Sr4NAsO (I4mm)

This crystal was modelled from Sr4PAsO (I4mm; itself made from Sr4As2O by substitution) by replacing P by N.

How was it computed?
Structure relaxed by PBEsol in the program VASP. Also run on that structure: the hybrid HSE06@PBE (GPAW). Relaxed separately: the machine-learned potential MACE-MPA-0.

Computing times, on virtual CPUs of a shared server
Method | k-points | One run
PBEsol (VASP) | 5×5×5 | not given
HSE06@PBE (GPAW) | 3×3×3 | 7.1 min on 2 CPUs
MACE-MPA-0 | n/a | under 1 s on 1 CPU
One run is the wall time to compute the 7-atom cell from scratch, at fixed geometry with those k-points, plus any analysis of its bands, orbitals and charges, which differs between methods.

A machine-learned potential finds that this structure, once disturbed, distorts and gains at least 118 meV per atom.

What does the calculation predict?
Band gap (eV): PBEsol gives 0.74, HSE06@PBE gives 1.56
Formation energy (eV/atom): PBEsol gives −1.247, MACE-MPA-0 gives −1.219
Volume per atom (Å³): PBEsol gives 24.40, MACE-MPA-0 gives 25.36
Harmonic-mean electron mass (m_e): PBEsol gives 0.138
Harmonic-mean hole mass (m_e): PBEsol gives 0.42

In PBEsol the gap is indirect; the valence edge is mainly N p and As p.

What is known of its stability?
At 0 K, MACE-MPA-0 finds it unstable, with imaginary vibration at the zone centre (down to 103i cm⁻¹).

Where are the atoms?
data_Sr4NAsO
_symmetry_space_group_name_H-M 'I4mm'
_symmetry_Int_Tables_number 107
_cell_length_a 4.714
_cell_length_b 4.714
_cell_length_c 15.377
_cell_angle_alpha 90
_cell_angle_beta 90
_cell_angle_gamma 90
loop_
_atom_site_label
_atom_site_fract_x
_atom_site_fract_y
_atom_site_fract_z
O1 0 0 0.479
N1 0 0 0.8712
As1 0 0 0.1355
Sr1 0 0 0.3261
Sr2 0 0 0.7052
Sr3 0 0.5 0.4915